Crystal record: TaNbW2SeS7 (Pm)

TaNbW2SeS7 was derived from TaNbW2Se8 (Pmm2; itself made from WSe2 by substitution) by replacing 87.5% of the Se by S in an ordered pattern.

Method
VASP relaxed the cell in r2SCAN+D3(BJ), with PBE PAW potentials (S, Se, Nb_sv, Ta_pv, W_sv), a 450 eV cutoff, Gaussian smearing of 0.1 eV. A copy was also relaxed with PBE+D3(BJ) (GPAW).

Computing times, on virtual CPUs of a shared server
Method | k-points | One run
r2SCAN+D3(BJ) (VASP) | 9×3×6 | not given
PBE+D3(BJ) (GPAW) | 9×3×6 | 2.4 min on 6 CPUs
r2SCAN+rVV10 (VASP) | 9×3×6 | not given
One run is the wall time to compute the 12-atom cell from scratch, at fixed geometry with those k-points, plus any analysis of its bands, orbitals and charges, which differs between methods.

The density of states is a broadened average over interpolated bands, and can be 20% or more from the value at the Fermi level itself. The formation energy's elemental references include the S8 molecule. The k-mesh alone can make changes of about 3% in the density of states, so its trend here is hardly resolved.

Structure
The crystal is monoclinic, Pm (No. 6), with a = 5.659 Å, b = 3.260 Å, c = 12.357 Å, β = 90.1°. Its sites are S 1a (0.666, 0, 0.3728), 1b (0.834, 1/2, 0.8745), 1a (0.667, 0, 0.6304), 1b (0.166, 1/2, 0.3761), 1a (0.333, 0, 0.8717), 1b (0.166, 1/2, 0.6269), 1a (0.334, 0, 0.1196); Se 1b (0.834, 1/2, 0.1326); Nb 1b (0.827, 1/2, 0.5016); Ta 1a (0.341, 0, 0.5017); W 1a (0.663, 0, 0.9960), 1b (0.170, 1/2, 0.9960).

Properties
Property | r2SCAN+D3(BJ) | PBE+D3(BJ)
Formation energy (eV/atom) | −1.068 | −1.018
Volume per atom (Å³) | 19.00 | 18.34
Density of states within 0.4 eV of E_F (states/eV per atom) | 0.33 | 0.36

It has no band gap in r2SCAN+D3(BJ), and the states at the Fermi level are mainly Nb d, Ta d and S p. The tight-binding model GFN1-xTB disagrees on the volume per atom, giving 16.97 Å³.